MgLi5Mn3Ni3 (Imm2)

MgLi5Mn3Ni3 was modelled from MgSc5Cu6 (Immm) by replacing 50% of the Cu by Ni in an ordered pattern, then replacing Cu by Mn, then replacing Sc by Li.

Method
We optimised the atoms and lattice with plane-wave PBEsol in our DFT code, keeping the symmetry. For comparison we relaxed it with the hybrid HSE06 (our DFT code).

Computing times, on virtual CPUs of a shared AMD EPYC server
Method | k-points | One run
PBEsol (our DFT code) | 8×8×8 | 3.1 min on 1 CPU
r2SCAN (VASP) | 8×8×8 | not given
HISS (our DFT code) | 8×8×8 | 2.4 min on 16 CPUs
HSE06 (our DFT code) | 8×8×8 | 3.3 min on 16 CPUs
PBEsol+DMFT (w2dynamics) | 8×8×8 | not given
One run is the wall time to compute the 12-atom cell from scratch, at fixed geometry with those k-points, plus any analysis of its bands, orbitals and charges, which differs between methods. DMFT's k-points and times are for primitive cells, which can have fewer atoms, and one run covers its bands and all the iterations of its loop.

A machine-learned potential finds that this structure, once disturbed, distorts and gains at least 159 meV per atom. The formation energy's elemental references include antiferromagnetic fcc Mn. HSE06 tends to make a metal's bands too wide and its moments too large, so a GGA is often nearer to measurement. The density of states is a broadened average over interpolated bands, and can be 20% or more from the value at the Fermi level itself. Bulk MgLi5Mn3Ni3 was computed with parallel spins. At its relaxed geometry under PBEsol, one antiparallel start ends about 15 meV per magnetic atom higher, and no other order was tried.

Properties
Property | PBEsol | HSE06
Formation energy (eV/atom) | 0.339 | 0.126
Spin moment per atom (μB) | 1.04 | 1.18
Volume per atom (Å³) | 12.84 | 14.22
Density of states within 0.4 eV of E_F (states/eV per atom) | 0.59 | 0.35

It has no band gap in PBEsol, and the states at the Fermi level are mainly Mn d and Ni d. It has none in HISS or HSE06 either. The machine-learned potential MACE-MPA-0 has no result, as its cell changes shape by over a third as it relaxes. Dynamical mean-field theory (PBEsol+DMFT in w2dynamics; U = 6 eV and J = 0.76 eV on Mn d; U = 8.5 eV and J = 0.93 eV on Ni d) describes the paramagnet at 600 K. Such results depend on U and J. The paramagnet is a bad metal with frozen moments, and no quasiparticles at the Fermi level. It has unscreened d moments of up to 3.7 μB.

Stability
In PBEsol it is unstable against its elements.

Structure
The crystal is orthorhombic (Imm2). Its primitive cell in extended XYZ format, in Å:
12
Lattice="-4.4177 0 0 0 5.2554 0 2.2088 -2.6277 -6.6383" pbc="T T T"
Mg 0 2.642 0
Li 0 5.212 0
Li -2.209 2.665 -2.078
Li 0 0.037 -4.56
Li 0 2.605 -4.472
Li -2.209 -0.023 -2.167
Ni -2.209 3.981 0
Ni -2.209 -1.324 -4.328
Ni 0 1.303 -2.31
Mn -2.209 1.166 0
Mn 0 4.006 -2.419
Mn -2.209 1.378 -4.219